Relaxed structures: TaMo3Ge4Si4

One point defect at a time was put into TaMo3Ge4Si4: Si vacancy (next to 3 Ge, 3 Mo, 2 Si and 2 Ta); Si vacancy (next to 2 Ge, 2 Mo, 2 Si and 2 Ta); C interstitial. The perfect cell has 24 atoms. Its lattice was held, and the atoms relaxed.

A neutral Si vacancy (next to 3 Ge, 3 Mo, 2 Si and 2 Ta) in TaMo3Ge4Si4 (Pm), 24-atom cell, relaxed in r2SCAN:
23
Lattice="0 -6.7748 0 -6.2504 -3.3874 -0.0006 -0.0006 3.3874 -8.5895" pbc="T T T"
Si -5.355 -5.079 -8.257
Si -5.355 -1.695 -8.257
Si -3.566 -3.387 -7.607
Mo -1.557 -1.76 -7.102
Mo -1.557 1.76 -7.102
Ta -4.677 -5.012 -5.803
Ta -4.677 -1.762 -5.803
Ge -0.432 -3.387 -5.395
Ge -0.508 0 -5.405
Ge -2.327 -5.077 -4.62
Ge -2.327 -1.698 -4.62
Si -3.984 -6.775 -3.923
Si -3.984 -3.387 -3.874
Si -5.794 -8.476 -3.21
Si -5.794 -5.073 -3.21
Mo -1.545 -3.387 -2.786
Mo -1.548 0 -2.806
Mo -4.73 -6.775 -1.521
Mo -4.704 -3.387 -1.477
Ge -2.706 -5.11 -1.072
Ge -2.706 -1.665 -1.072
Ge -0.778 -6.775 -0.34
Ge -0.844 -3.387 -0.273

A neutral Si vacancy (next to 3 Ge, 3 Mo, 2 Si and 2 Ta) in TaMo3Ge4Si4 (Pm), 24-atom cell, relaxed in PBEsol:
23
Lattice="0 -6.738 0 -6.2229 -3.369 0.0013 0.002 3.369 -8.5631" pbc="T T T"
Si -5.322 -5.063 -8.228
Si -5.322 -1.675 -8.228
Si -3.538 -3.369 -7.575
Mo -1.549 -1.746 -7.072
Mo -1.549 1.746 -7.072
Ta -4.642 -5.003 -5.791
Ta -4.642 -1.735 -5.791
Ge -0.421 -3.369 -5.384
Ge -0.482 0 -5.397
Ge -2.304 -5.05 -4.604
Ge -2.304 -1.688 -4.604
Si -3.962 -6.738 -3.898
Si -3.969 -3.369 -3.866
Si -5.781 -8.429 -3.196
Si -5.781 -5.048 -3.196
Mo -1.543 -3.369 -2.771
Mo -1.543 0 -2.79
Mo -4.717 -6.738 -1.517
Mo -4.697 -3.369 -1.488
Ge -2.709 -5.074 -1.071
Ge -2.709 -1.664 -1.071
Ge -0.787 -6.738 -0.341
Ge -0.838 -3.369 -0.268

A neutral Si vacancy (next to 2 Ge, 2 Mo, 2 Si and 2 Ta) in TaMo3Ge4Si4 (Pm), 24-atom cell, relaxed in r2SCAN:
23
Lattice="0 -6.7748 0 -6.2504 -3.3874 -0.0006 -0.0006 3.3874 -8.5895" pbc="T T T"
Si -5.366 -5.063 -8.279
Si -5.366 -1.712 -8.279
Si -3.563 -3.387 -7.572
Si -3.566 0 -7.548
Mo -1.585 -1.686 -7.112
Mo -1.585 1.686 -7.112
Ta -4.667 -5.065 -5.803
Ta -4.667 -1.71 -5.803
Ge -0.462 0 -5.374
Ge -0.498 -3.387 -5.332
Ge -2.367 -5.17 -4.555
Ge -2.367 -1.605 -4.555
Si -3.94 -3.387 -3.873
Si -5.796 -8.476 -3.243
Si -5.796 -5.073 -3.243
Mo -1.534 -3.387 -2.799
Mo -1.449 0 -2.805
Mo -4.732 -6.775 -1.512
Mo -4.696 -3.387 -1.484
Ge -2.708 -5.121 -1.123
Ge -2.708 -1.654 -1.123
Ge -0.792 -6.775 -0.317
Ge -0.817 -3.387 -0.337

A neutral Si vacancy (next to 2 Ge, 2 Mo, 2 Si and 2 Ta) in TaMo3Ge4Si4 (Pm), 24-atom cell, relaxed in PBEsol:
23
Lattice="0 -6.738 0 -6.2229 -3.369 0.0013 0.002 3.369 -8.5631" pbc="T T T"
Si -5.337 -5.033 -8.249
Si -5.337 -1.705 -8.249
Si -3.536 -3.369 -7.531
Si -3.538 0 -7.528
Mo -1.575 -1.674 -7.082
Mo -1.575 1.674 -7.082
Ta -4.645 -5.056 -5.783
Ta -4.645 -1.682 -5.783
Ge -0.442 0 -5.361
Ge -0.502 -3.369 -5.316
Ge -2.36 -5.157 -4.538
Ge -2.36 -1.581 -4.538
Si -3.927 -3.369 -3.867
Si -5.767 -8.417 -3.23
Si -5.767 -5.059 -3.23
Mo -1.532 -3.369 -2.786
Mo -1.434 0 -2.786
Mo -4.71 -6.738 -1.519
Mo -4.68 -3.369 -1.486
Ge -2.702 -5.092 -1.129
Ge -2.702 -1.646 -1.129
Ge -0.792 -6.738 -0.314
Ge -0.818 -3.369 -0.34

A neutral C interstitial in TaMo3Ge4Si4 (Pm), 24-atom cell, relaxed in r2SCAN:
25
Lattice="0 -6.7748 0 -6.2504 -3.3874 -0.0006 -0.0006 3.3874 -8.5895" pbc="T T T"
Si -5.455 -5.08 -8.312
Si -5.455 -1.653 -8.312
Si -3.606 -3.367 -7.584
C -4.694 0.021 -7.644
Si -2.989 0.021 -7.324
Mo -1.504 -1.756 -7.127
Mo -1.504 1.798 -7.127
Ta -4.698 -5.12 -5.864
Ta -4.698 -1.613 -5.864
Ge -0.378 0.021 -5.358
Ge -0.475 -3.367 -5.296
Ge -2.344 -5.054 -4.639
Ge -2.344 -1.679 -4.639
Si -4.008 -6.754 -3.935
Si -3.987 -3.367 -3.943
Si -5.83 -8.456 -3.233
Si -5.83 -5.052 -3.233
Mo -1.573 0.021 -2.875
Mo -1.556 -3.367 -2.831
Mo -4.729 -6.754 -1.511
Mo -4.752 -3.367 -1.528
Ge -2.748 -5.072 -1.169
Ge -2.748 -1.661 -1.169
Ge -0.89 -6.754 -0.441
Ge -0.846 -3.367 -0.373

A neutral C interstitial in TaMo3Ge4Si4 (Pm), 24-atom cell, relaxed in PBEsol:
25
Lattice="0 -6.738 0 -6.2229 -3.369 0.0013 0.002 3.369 -8.5631" pbc="T T T"
Si -5.424 -5.037 -8.284
Si -5.424 -1.66 -8.284
Si -3.568 -3.348 -7.552
C -4.696 0.021 -7.605
Si -2.978 0.021 -7.311
Mo -1.491 -1.75 -7.101
Mo -1.491 1.791 -7.101
Ta -4.669 -5.096 -5.853
Ta -4.669 -1.601 -5.853
Ge -0.372 0.021 -5.355
Ge -0.46 -3.348 -5.281
Ge -2.326 -5.027 -4.629
Ge -2.326 -1.669 -4.629
Si -3.988 -6.717 -3.916
Si -3.971 -3.348 -3.923
Si -5.813 -8.411 -3.211
Si -5.813 -5.024 -3.211
Mo -1.565 0.021 -2.863
Mo -1.547 -3.348 -2.822
Mo -4.711 -6.717 -1.509
Mo -4.729 -3.348 -1.512
Ge -2.746 -5.042 -1.172
Ge -2.746 -1.655 -1.172
Ge -0.886 -6.717 -0.439
Ge -0.85 -3.348 -0.378
